SbAlAs2 (R3m)

SbAlAs2 was derived from InAlAs2 (R3m; itself made from InAs by substitution) by replacing In by Sb.

How was it computed?
We optimised the atoms and lattice with plane-wave PBE in VASP, keeping the symmetry. For comparison we relaxed it with the machine-learned potential MACE-MPA-0.

Computing times, on virtual CPUs of a shared server
Method | k-points | One run
PBE (VASP) | 8×8×8 | 2.9 min on 1 CPU
MACE-MPA-0 | n/a | under 1 s on 1 CPU
One run is the wall time to compute the 4-atom cell from scratch, at fixed geometry with those k-points, plus any analysis of its bands, orbitals and charges, which differs between methods.

The cell's proportions changed by 28% as it relaxed. A machine-learned potential finds that this structure, once disturbed, distorts and gains at least 70 meV per atom.

Where are the atoms?
Trigonal, R3m (No. 160, hexagonal axes), with a = 4.031 Å, c = 25.324 Å
Al 3a (0, 0, 0.6215)
As 3a (0, 0, 0.9816), 3a (0, 0, 0.5186)
Sb 3a (0, 0, 0.1284)

Al has 4 As at 2.42 to 2.61 Å; Sb has 3 As at 2.74 Å.

What does the calculation predict?
Property | PBE | MACE-MPA-0
Formation energy (eV/atom) | −0.064 | −0.053
Volume per atom (Å³) | 29.69 | 31.65
Bulk modulus (GPa) | n/a | 32
Highest TO phonon at Γ (cm⁻¹) | 369 | 353

It has no band gap in PBE.

What is known of its stability?
At 0 K, PBE finds no imaginary vibration at the zone centre.